Relaxed structures: SmRh

In SmRh, a fraction x of the Sm atoms was replaced by Y. Every composition used one cell of 8 atoms with 4 of these sites, and the atoms and the lattice relaxed.

SmRh (Pm-3m), spin-polarized, relaxed in PBEsol (our DFT code):
{"group": "Pm-3m", "cell": {"a": 3.417}, "sites": [["Rh", "1b", 0.5, 0.5, 0.5], ["Sm", "1a", 0, 0, 0]]}

SmRh (Pm-3m), spin-polarized, relaxed in OFR2 (VASP):
{"group": "Pm-3m", "cell": {"a": 3.451}, "sites": [["Rh", "1b", 0.5, 0.5, 0.5], ["Sm", "1a", 0, 0, 0]]}

SmRh (Pm-3m), spin-polarized, relaxed in r2SCAN (VASP):
{"group": "Pm-3m", "cell": {"a": 3.486}, "sites": [["Rh", "1b", 0.5, 0.5, 0.5], ["Sm", "1a", 0, 0, 0]]}

SmRh (Pm-3m), spin-polarized, relaxed in HSE06 (our DFT code):
{"group": "Pm-3m", "cell": {"a": 3.519}, "sites": [["Rh", "1b", 0.5, 0.5, 0.5], ["Sm", "1a", 0, 0, 0]]}

Sm3YRh4 (Im-3m), spin-polarized, relaxed in r2SCAN (VASP):
{"group": "Im-3m", "cell": {"a": 6.941}, "sites": [["Rh", "8c", 0.25, 0.25, 0.25], ["Sm", "6b", 0, 0, 0.5], ["Y", "2a", 0, 0, 0]]}

Sm3YRh4 (Im-3m), spin-polarized, relaxed in HSE06 (our DFT code):
{"group": "Im-3m", "cell": {"a": 6.977}, "sites": [["Rh", "8c", 0.25, 0.25, 0.25], ["Sm", "6b", 0, 0, 0.5], ["Y", "2a", 0, 0, 0]]}

YRh (Pm-3m), relaxed in PBEsol (our DFT code):
{"group": "Pm-3m", "cell": {"a": 3.383}, "sites": [["Rh", "1b", 0.5, 0.5, 0.5], ["Y", "1a", 0, 0, 0]]}

YRh (Pm-3m), relaxed in OFR2 (VASP):
{"group": "Pm-3m", "cell": {"a": 3.393}, "sites": [["Rh", "1b", 0.5, 0.5, 0.5], ["Y", "1a", 0, 0, 0]]}

YRh (Pm-3m), relaxed in HSE06 (our DFT code):
{"group": "Pm-3m", "cell": {"a": 3.41}, "sites": [["Rh", "1b", 0.5, 0.5, 0.5], ["Y", "1a", 0, 0, 0]]}
